NbTiCN (P3m1)

NbTiCN was modelled from NbMoCN (P3m1; itself made from MoN by substitution) by replacing Mo by Ti.

We optimised the atoms and lattice with plane-wave PBEsol in VASP, keeping the symmetry. For comparison we relaxed it with the machine-learned potential MACE-MPA-0 and r2SCAN (VASP).

Computing times, on virtual CPUs of a shared server
Method | k-points | One run
PBEsol (VASP) | 14×14×6 | 2.3 min on 1 CPU
r2SCAN (VASP) | 14×14×6 | 4.3 min on 2 CPUs
MACE-MPA-0 | n/a | under 1 s on 1 CPU
One run is the wall time to compute the 4-atom cell from scratch, at fixed geometry with those k-points, plus any analysis of its bands, orbitals and charges, which differs between methods.

The density of states is a broadened average over interpolated bands, and can be 20% or more from the value at the Fermi level itself. The formation energy's elemental references include diamond-cubic C. The Fermi velocity is from interpolated bands, which at times puts it 10 to 20% too low.

{"space_group": "P3m1 (No. 156)", "abc_angstrom": [3.028, 3.028, 5.354], "angles": [90, 90, 120], "sites": [["C", "1b", 0.3333, 0.6667, 0.7589], ["N", "1c", 0.6667, 0.3333, 0.2379], ["Nb", "1a", 0, 0, 0.5023], ["Ti", "1a", 0, 0, 0.0009]]}

Property | Method and value
Formation energy (eV/atom) | PBEsol gives −0.916, MACE-MPA-0 gives −0.814, r2SCAN gives −0.923
Volume per atom (Å³) | PBEsol gives 10.63, MACE-MPA-0 gives 10.81, r2SCAN gives 10.97
Bulk modulus (GPa) | MACE-MPA-0 gives 291
Density of states at E_F (states/eV per atom) | PBEsol gives 0.45, r2SCAN gives 0.41
Mean Fermi velocity (10⁵ m/s) | PBEsol gives 3.3, r2SCAN gives 3.4

It has no band gap in PBEsol, and the states at the Fermi level are mainly Ti d and Nb d.

At 0 K, MACE-MPA-0 finds no imaginary vibration in a supercell of 16 atoms.